Crystal record: PdNiSi (P4/nmm)

PdNiSi was modelled from PdNiGe (P4/nmm) by replacing Ge by Si.

How was it computed?
Our DFT code relaxed the cell in r2SCAN, with our DFT code's soft PAW datasets, plane waves to 500 eV, Gaussian smearing of 0.1 eV. A copy was also relaxed with the hybrid HSE06 (our DFT code) and PBEsol (our DFT code).

Computing times, on virtual CPUs of a shared AMD EPYC server
Method | k-points | One run
r2SCAN (our DFT code) | 11×11×6 | 37 s on 1 CPU
r2SCAN (VASP) | 11×11×6 | not given
PBEsol (our DFT code) | 11×11×6 | 28 s on 1 CPU
r2SCAN+rVV10 (our DFT code) | 11×11×6 | 23 s on 1 CPU
HSE06 (our DFT code) | 9×9×5 | 31 s on 4 CPUs
RPA@r2SCAN (VASP) | n/a | not given
One run is the wall time to compute the 6-atom cell from scratch, at fixed geometry with those k-points, plus any analysis of its bands, orbitals and charges, which differs between methods. The RPA's time for a cell covers about twenty starts of its program, on the primitive cell and several k-meshes, which count as one run.

The properties listed below are for a state with no moment on Ni. HSE06 tends to make a metal's bands too wide and its moments too large, so a GGA is often nearer to measurement. The density of states is a broadened average over interpolated bands, and can be 20% or more from the value at the Fermi level itself.

Where are the atoms?
{"space_group": "P4/nmm (No. 129, origin choice 1)", "abc_angstrom": [3.533, 3.533, 6.042], "angles": [90, 90, 90], "sites": [["Ni", "2a", 0, 0, 0], ["Si", "2c", 0, 0.5, 0.2411], ["Pd", "2c", 0.5, 0, 0.3653]]}

What does the calculation predict?
Property | r2SCAN | HSE06 | PBEsol
Formation energy (eV/atom) | −0.651 | −0.771 | −0.727
Volume per atom (Å³) | 12.57 | 12.46 | 12.42
Bulk modulus (GPa) | n/a | 203 | 208
Density of states at E_F (states/eV per atom) | 0.13 | 0.11 | 0.14
Shear modulus (GPa) | n/a | 81 | 78
Debye temperature from elasticity (K) | n/a | 443 | 433

It has no band gap in r2SCAN. It has none in HSE06 either. The machine-learned potential SevenNet-l3i5 disagrees on the shear modulus, giving 45 GPa. VdW-DF2 in the program VASP disagrees on the volume per atom, giving 13.99 Å³.

What is known of its stability?
At 0 K, PBEsol finds no imaginary vibration at the zone centre. The RPA's numerical error is about 5 meV per atom in a crystal with a clear gap and 15 in one without, or at times three times that, so it doesn't resolve smaller differences. Its formation energies count from magnetic elements whose own energies can be 0.1 to 0.2 eV per atom off. In RPA@r2SCAN (VASP), at the r2SCAN geometry, this crystal's formation energy from the elements is −0.590 eV/atom.